Crystal record: RbHg4P2Bi (R-3m)

RbHg4P2Bi was modelled from RbCd4P2As (R-3m) by replacing As by Bi, then replacing Cd by Hg.

How was it computed?
We optimised the atoms and lattice with plane-wave r2SCAN in our DFT code, keeping the symmetry. For comparison we relaxed it with PBEsol (our DFT code), the machine-learned potential PET-MAD-S 1.6 and SOGGA (VASP).

Computing times, on virtual CPUs of a shared AMD EPYC server
Method | k-points | One run
r2SCAN (our DFT code) | 10×10×10 | 93 s on 2 CPUs
PBEsol (our DFT code) | 10×10×10 | 1.8 min on 1 CPU
SOGGA (VASP) | 10×10×10 | not given
r2SCAN+SOC (our DFT code) | 10×10×10 | 99 s on 4 CPUs
HSE06 (our DFT code) | 10×10×10 | 62 s on 16 CPUs
PET-MAD-S 1.6 | n/a | under 1 s on 1 CPU
One run is the wall time to compute the 8-atom cell from scratch, at fixed geometry with those k-points, plus any analysis of its bands, orbitals and charges, which differs between methods.

The formation energy's elemental references include orthorhombic P. SOGGA is a GGA for solids, which keeps the gradient expansion to second order. The density of states is a broadened average over interpolated bands, and can be 20% or more from the value at the Fermi level itself.

Where are the atoms?
Trigonal, R-3m (No. 166, hexagonal axes), with a = 4.427 Å, c = 40.828 Å
P 6c (0, 0, 0.2716)
Bi 3b (0, 0, 1/2)
Rb 3a (0, 0, 0)
Hg 6c (0, 0, 0.2072), 6c (0, 0, 0.3986)

What does the calculation predict?
Property | r2SCAN | PBEsol | PET-MAD-S 1.6 | SOGGA
Formation energy (eV/atom) | −0.055 | −0.045 | −0.044 | −0.018
Volume per atom (Å³) | 28.87 | 27.96 | 28.92 | 27.54
Bulk modulus (GPa) | n/a | 37 | 38 | n/a
Density of states at E_F (states/eV per atom) | 0.18 | 0.19 | n/a | 0.18
Shear modulus (GPa) | n/a | 13 | 18 | n/a
Debye temperature from elasticity (K) | n/a | 135 | 158 | n/a
Highest phonon at Γ (cm⁻¹) | 211 | 223 | 217 | n/a

It has no band gap in r2SCAN. It has none in HSE06 either.

What is known of its stability?
At 0 K, r2SCAN finds no imaginary vibration at the zone centre, though PET-MAD-S 1.6 finds a vibration that is very soft or unstable.